Relaxed structures: Ag2CuNTe4

The Cu and Ag atoms of Ag2CuNTe4 were arranged in different patterns on the sites that they share. All patterns used one cell of 16 atoms with 6 of these sites, and the atoms and the lattice relaxed.

Ag2CuNTe4 (I-4), relaxed in r2SCAN+SOC:
{"group": "I-4", "cell": {"a": 6.304, "c": 10.251}, "sites": [["Ag", "2a", 0, 0, 0], ["Ag", "2d", 0, 0.5, 0.75], ["Cu", "2b", 0, 0, 0.5], ["N", "2c", 0, 0.5, 0.25], ["Te", "8g", 0.1961, 0.7236, 0.3703]]}

Ag2CuNTe4 (P-42c), relaxed in PBEsol:
{"group": "P-42c", "cell": {"a": 6.233, "c": 10.1}, "sites": [["Ag", "2b", 0, 0.5, 0.75], ["Ag", "2f", 0.5, 0.5, 0], ["Cu", "2e", 0, 0, 0], ["N", "2d", 0, 0.5, 0.25], ["Te", "8n", 0.2025, 0.2758, 0.1303]]}

Ag2CuNTe4 (I-42m), relaxed in r2SCAN:
{"group": "I-42m", "cell": {"a": 5.668, "c": 12.894}, "sites": [["Ag", "4d", 0, 0.5, 0.25], ["Cu", "2a", 0, 0, 0], ["N", "2b", 0, 0, 0.5], ["Te", "8i", 0.2303, 0.2303, 0.6057]]}

Ag2CuNTe4 (I-42m), relaxed in PBEsol:
{"group": "I-42m", "cell": {"a": 5.576, "c": 12.869}, "sites": [["Ag", "4d", 0, 0.5, 0.25], ["Cu", "2a", 0, 0, 0], ["N", "2b", 0, 0, 0.5], ["Te", "8i", 0.232, 0.232, 0.6064]]}

Ag2CuNTe4 (P-421m), relaxed in PBEsol:
{"group": "P-42_1m", "cell": {"a": 6.158, "c": 10.419}, "sites": [["Ag", "2a", 0, 0, 0], ["Ag", "2c", 0, 0.5, 0.7378], ["Cu", "2b", 0, 0, 0.5], ["N", "2c", 0, 0.5, 0.2645], ["Te", "4e", 0.2113, 0.2887, 0.1458], ["Te", "4e", 0.2156, 0.7156, 0.3837]]}

Ag2CuNTe4 (P-421m), relaxed in r2SCAN+SOC:
{"group": "P-42_1m", "cell": {"a": 6.214, "c": 10.637}, "sites": [["Ag", "2a", 0, 0, 0], ["Ag", "2c", 0, 0.5, 0.7388], ["Cu", "2b", 0, 0, 0.5], ["N", "2c", 0, 0.5, 0.2652], ["Te", "4e", 0.2082, 0.2918, 0.1463], ["Te", "4e", 0.2133, 0.7133, 0.3846]]}
